Relaxed structures: Y2Pd5Si2

One point defect at a time was put into Y2Pd5Si2: Si vacancy; Y vacancy (12-fold site); Ar interstitial. The perfect cell has 36 atoms. Its lattice was held, and the atoms relaxed.

A neutral Si vacancy in Y2Pd5Si2 (P4/mmm), 36-atom cell, relaxed in r2SCAN:
{"group": "I4mm", "cell": {"a": 8.271, "c": 17.949}, "sites": [["Pd", "2a", 0, 0, 0.2519], ["Pd", "2a", 0, 0, 0.7496], ["Pd", "4b", 0, 0.5, 0.2513], ["Pd", "8d", 0, 0.2409, 0.3681], ["Pd", "8d", 0, 0.2494, 0.8661], ["Pd", "8d", 0, 0.2503, 0.1328], ["Pd", "8d", 0, 0.2509, 0.635], ["Si", "2a", 0, 0, 0.0661], ["Si", "2a", 0, 0, 0.5671], ["Si", "2a", 0, 0, 0.935], ["Si", "4b", 0, 0.5, 0.0651], ["Si", "4b", 0, 0.5, 0.4319], ["Y", "8c", 0.2453, 0.2453, 0.4968], ["Y", "8c", 0.2478, 0.2478, 0.2509]]}

A neutral Si vacancy in Y2Pd5Si2 (P4/mmm), 36-atom cell, relaxed in PBEsol:
{"group": "I4mm", "cell": {"a": 8.197, "c": 17.853}, "sites": [["Pd", "2a", 0, 0, 0.2518], ["Pd", "2a", 0, 0, 0.7499], ["Pd", "4b", 0, 0.5, 0.2513], ["Pd", "8d", 0, 0.2403, 0.3681], ["Pd", "8d", 0, 0.2495, 0.8656], ["Pd", "8d", 0, 0.2496, 0.6351], ["Pd", "8d", 0, 0.2504, 0.1337], ["Si", "2a", 0, 0, 0.0663], ["Si", "2a", 0, 0, 0.5642], ["Si", "2a", 0, 0, 0.935], ["Si", "4b", 0, 0.5, 0.0654], ["Si", "4b", 0, 0.5, 0.4319], ["Y", "8c", 0.2457, 0.2457, 0.4969], ["Y", "8c", 0.248, 0.248, 0.2509]]}

A neutral Si vacancy in Y2Pd5Si2 (P4/mmm), 36-atom cell, relaxed in r2SCAN+SOC:
{"group": "I4mm", "cell": {"a": 8.27, "c": 17.949}, "sites": [["Pd", "2a", 0, 0, 0.2519], ["Pd", "2a", 0, 0, 0.7495], ["Pd", "4b", 0, 0.5, 0.2513], ["Pd", "8d", 0, 0.2409, 0.3681], ["Pd", "8d", 0, 0.2493, 0.8661], ["Pd", "8d", 0, 0.2504, 0.1329], ["Pd", "8d", 0, 0.2509, 0.6349], ["Si", "2a", 0, 0, 0.0661], ["Si", "2a", 0, 0, 0.5672], ["Si", "2a", 0, 0, 0.935], ["Si", "4b", 0, 0.5, 0.065], ["Si", "4b", 0, 0.5, 0.4319], ["Y", "8c", 0.2453, 0.2453, 0.4969], ["Y", "8c", 0.2479, 0.2479, 0.2509]]}

A neutral Y vacancy (12-fold site) in Y2Pd5Si2 (P4/mmm), 36-atom cell, relaxed in r2SCAN:
{"group": "I4/mmm", "cell": {"a": 8.271, "c": 17.949}, "sites": [["Pd", "8h", 0.2459, 0.2459, 0], ["Pd", "16n", 0, 0.244, 0.1142], ["Pd", "16n", 0, 0.2512, 0.3837], ["Si", "16m", 0.2488, 0.2488, 0.1838], ["Y", "2b", 0, 0, 0.5], ["Y", "4c", 0, 0.5, 0], ["Y", "4d", 0, 0.5, 0.25], ["Y", "4e", 0, 0, 0.2499]]}

A neutral Y vacancy (12-fold site) in Y2Pd5Si2 (P4/mmm), 36-atom cell, relaxed in PBEsol:
{"group": "I4/mmm", "cell": {"a": 8.197, "c": 17.853}, "sites": [["Pd", "8h", 0.2461, 0.2461, 0], ["Pd", "16n", 0, 0.2436, 0.1134], ["Pd", "16n", 0, 0.2512, 0.3842], ["Si", "16m", 0.2487, 0.2487, 0.1837], ["Y", "2b", 0, 0, 0.5], ["Y", "4c", 0, 0.5, 0], ["Y", "4d", 0, 0.5, 0.25], ["Y", "4e", 0, 0, 0.2497]]}

A neutral Y vacancy (12-fold site) in Y2Pd5Si2 (P4/mmm), 36-atom cell, relaxed in r2SCAN+SOC:
{"group": "I4/mmm", "cell": {"a": 8.27, "c": 17.949}, "sites": [["Pd", "8h", 0.2459, 0.2459, 0], ["Pd", "16n", 0, 0.2439, 0.1142], ["Pd", "16n", 0, 0.2512, 0.3837], ["Si", "16m", 0.2488, 0.2488, 0.1838], ["Y", "2b", 0, 0, 0.5], ["Y", "4c", 0, 0.5, 0], ["Y", "4d", 0, 0.5, 0.25], ["Y", "4e", 0, 0, 0.2499]]}

A neutral Ar interstitial in Y2Pd5Si2 (P4/mmm), 36-atom cell, relaxed in r2SCAN:
{"group": "I4mm", "cell": {"a": 8.271, "c": 17.949}, "sites": [["Ar", "2a", 0, 0, 0.8775], ["Pd", "8c", 0.2495, 0.2495, 0.9925], ["Pd", "8d", 0, 0.2349, 0.3792], ["Pd", "8d", 0, 0.2501, 0.6091], ["Pd", "8d", 0, 0.254, 0.1105], ["Pd", "8d", 0, 0.307, 0.8715], ["Si", "8c", 0.2482, 0.2482, 0.3082], ["Si", "8c", 0.2499, 0.2499, 0.6786], ["Y", "2a", 0, 0, 0.0144], ["Y", "2a", 0, 0, 0.2433], ["Y", "2a", 0, 0, 0.496], ["Y", "2a", 0, 0, 0.7315], ["Y", "4b", 0, 0.5, 0.2389], ["Y", "4b", 0, 0.5, 0.4979]]}

A neutral Ar interstitial in Y2Pd5Si2 (P4/mmm), 36-atom cell, relaxed in PBEsol:
{"group": "I4mm", "cell": {"a": 8.197, "c": 17.853}, "sites": [["Ar", "2a", 0, 0, 0.8727], ["Pd", "8c", 0.2494, 0.2494, 0.9926], ["Pd", "8d", 0, 0.2353, 0.3796], ["Pd", "8d", 0, 0.2506, 0.6087], ["Pd", "8d", 0, 0.2514, 0.1097], ["Pd", "8d", 0, 0.3052, 0.8739], ["Si", "8c", 0.2486, 0.2486, 0.3087], ["Si", "8c", 0.2498, 0.2498, 0.1786], ["Y", "2a", 0, 0, 0.0097], ["Y", "2a", 0, 0, 0.2436], ["Y", "2a", 0, 0, 0.4961], ["Y", "2a", 0, 0, 0.7296], ["Y", "4b", 0, 0.5, 0.2394], ["Y", "4b", 0, 0.5, 0.4986]]}

A neutral Ar interstitial in Y2Pd5Si2 (P4/mmm), 36-atom cell, relaxed in r2SCAN+SOC:
{"group": "I4mm", "cell": {"a": 8.27, "c": 17.949}, "sites": [["Ar", "2a", 0, 0, 0.8774], ["Pd", "8c", 0.2496, 0.2496, 0.9925], ["Pd", "8d", 0, 0.2349, 0.3792], ["Pd", "8d", 0, 0.2501, 0.6091], ["Pd", "8d", 0, 0.2539, 0.1105], ["Pd", "8d", 0, 0.307, 0.8716], ["Si", "8c", 0.2482, 0.2482, 0.3082], ["Si", "8c", 0.2499, 0.2499, 0.6786], ["Y", "2a", 0, 0, 0.0143], ["Y", "2a", 0, 0, 0.2433], ["Y", "2a", 0, 0, 0.496], ["Y", "2a", 0, 0, 0.7314], ["Y", "4b", 0, 0.5, 0.2389], ["Y", "4b", 0, 0.5, 0.4979]]}
